Relaxed structures: Hf2TaNbO8

One point defect at a time was put into Hf2TaNbO8: O vacancy (site 3 of 4); O vacancy (site 4 of 4); Hf vacancy (site 2 of 2). The perfect cell has 24 atoms. Its lattice was held, and the atoms relaxed.

A neutral O vacancy (site 3 of 4) in Hf2TaNbO8 (Cmm2), 24-atom cell, relaxed in r2SCAN:
23
Lattice="0 6.8347 0 6.8319 0 0 -3.416 -3.4174 -6.2855" pbc="T T T"
O 3.416 1.303 -6.143
Hf 3.416 -0.232 -4.819
O -2.07 3.374 -4.796
O 2.07 3.374 -4.796
O -1.325 -0.097 -4.696
O 1.325 -0.097 -4.696
Hf 0 3.509 -4.622
Hf 3.416 3.408 -3.162
Hf 0 0 -3.125
O 3.416 1.317 -3.086
O 0 2.125 -3.101
O 3.416 -1.346 -3.016
Ta 0 3.691 -1.715
O 1.445 0.128 -1.562
Ta 3.416 0.098 -1.577
O 5.387 0.128 -1.562
O 1.972 3.424 -1.473
O 4.86 3.424 -1.473
O 3.416 1.378 -0.067
Nb 3.416 3.498 -0.056
O 3.416 5.482 -0.076
Nb 0 6.693 -0.101
O 0 1.93 -0.037

A neutral O vacancy (site 3 of 4) in Hf2TaNbO8 (Cmm2), 24-atom cell, relaxed in PBEsol:
23
Lattice="0 6.8301 0 6.8324 0 0 -3.4162 -3.415 -6.2346" pbc="T T T"
O 3.416 1.314 -6.092
Hf 3.416 -0.221 -4.773
O -2.062 3.371 -4.776
O 2.062 3.371 -4.776
O -1.325 -0.101 -4.673
O 1.325 -0.101 -4.673
Hf 0 3.518 -4.572
Hf 3.416 3.41 -3.153
Hf 0 0.001 -3.099
O 3.416 1.319 -3.073
O 0 2.113 -3.061
O 3.416 -1.349 -2.992
Ta 0 3.664 -1.682
O 1.44 0.117 -1.551
Ta 3.416 0.094 -1.553
O 5.392 0.117 -1.551
O 1.982 3.416 -1.445
O 4.851 3.416 -1.445
O 3.416 1.385 -0.058
O 0 1.94 -0.061
Nb 3.416 3.497 -0.051
O 3.416 5.485 -0.072
Nb 0 6.704 -0.094

A neutral O vacancy (site 4 of 4) in Hf2TaNbO8 (Cmm2), 24-atom cell, relaxed in r2SCAN:
23
Lattice="0 6.8347 0 6.8319 0 0 -3.416 -3.4174 -6.2855" pbc="T T T"
O 2.08 3.417 -4.858
Hf 3.357 0 -4.757
O 1.338 0 -4.741
O -2.088 3.417 -4.731
O -1.378 0 -4.599
Hf -0.023 3.417 -4.647
Hf 0.096 0 -3.222
O 3.382 -1.295 -3.107
O 3.382 1.295 -3.107
O 0.2 2.105 -3.051
Hf 3.412 3.417 -3.127
O 0.2 4.73 -3.051
O 1.368 0 -1.496
Ta 3.435 0 -1.53
O 5.426 0 -1.545
Ta 0.604 3.417 -1.469
O 4.459 3.417 -1.509
Nb 3.011 3.417 -0.196
O 0.023 2.035 -0.091
O 0.023 4.8 -0.091
Nb 6.806 0 -0.031
O 3.345 1.295 -0.041
O 3.345 5.539 -0.041

A neutral O vacancy (site 4 of 4) in Hf2TaNbO8 (Cmm2), 24-atom cell, relaxed in PBEsol:
23
Lattice="0 6.8301 0 6.8324 0 0 -3.4162 -3.415 -6.2346" pbc="T T T"
O 2.062 3.415 -4.813
O 1.33 0 -4.728
Hf 3.37 0 -4.739
O -2.086 3.415 -4.695
Hf -0.022 3.415 -4.613
O -1.379 0 -4.538
Hf 0.111 0 -3.179
O 3.377 -1.301 -3.089
O 3.377 1.301 -3.089
Hf 3.409 3.415 -3.121
O 0.199 2.103 -3.007
O 0.199 4.727 -3.007
O 1.386 0 -1.476
Ta 3.438 0 -1.53
O 5.426 0 -1.539
Ta 0.595 3.415 -1.467
O 4.449 3.415 -1.487
Nb 3.049 3.415 -0.155
O 0.01 2.035 -0.112
O 0.01 4.795 -0.112
Nb 6.807 0 -0.035
O 3.345 1.31 -0.032
O 3.345 5.52 -0.032

A neutral Hf vacancy (site 2 of 2) in Hf2TaNbO8 (Cmm2), 24-atom cell, relaxed in r2SCAN:
23
Lattice="0 6.8347 0 6.8319 0 0 -3.416 -3.4174 -6.2855" pbc="T T T"
Nb 3.416 3.417 -6.128
O -2.024 3.417 -4.952
O 2.024 3.417 -4.952
Hf 0 3.417 -4.756
O -1.308 0 -4.748
O 1.308 0 -4.748
Hf 3.416 0 -4.654
O 3.416 -1.266 -3.074
Hf 0 0 -3.133
O 3.416 1.266 -3.074
O 0 2.122 -3.064
O 0 4.713 -3.064
Ta 3.416 0 -1.699
O 1.372 0 -1.557
O 5.46 0 -1.557
Ta 0 3.417 -1.556
O 1.947 3.417 -1.315
O 4.885 3.417 -1.315
Nb 3.416 3.417 -0.155
O 0 2.049 -0.062
O 0 4.785 -0.062
O 3.416 1.379 -0.049
O 3.416 5.456 -0.049

A neutral Hf vacancy (site 2 of 2) in Hf2TaNbO8 (Cmm2), 24-atom cell, relaxed in PBEsol:
23
Lattice="0 6.8301 0 6.8324 0 0 -3.4162 -3.415 -6.2346" pbc="T T T"
Nb 3.416 3.415 -6.08
O -2.021 3.415 -4.906
O 2.021 3.415 -4.906
O -1.309 0 -4.714
O 1.309 0 -4.714
Hf 0 3.415 -4.714
Hf 3.416 0 -4.615
O 3.416 -1.272 -3.052
Hf 0 0 -3.109
O 3.416 1.272 -3.052
O 0 2.116 -3.042
O 0 4.714 -3.042
Ta 3.416 0 -1.676
O 1.373 0 -1.541
O 5.46 0 -1.541
Ta 0 3.415 -1.54
O 1.948 3.415 -1.309
O 4.885 3.415 -1.309
Nb 3.416 3.415 -0.152
O 0 2.044 -0.063
O 0 4.787 -0.063
O 3.416 1.379 -0.05
O 3.416 5.451 -0.05
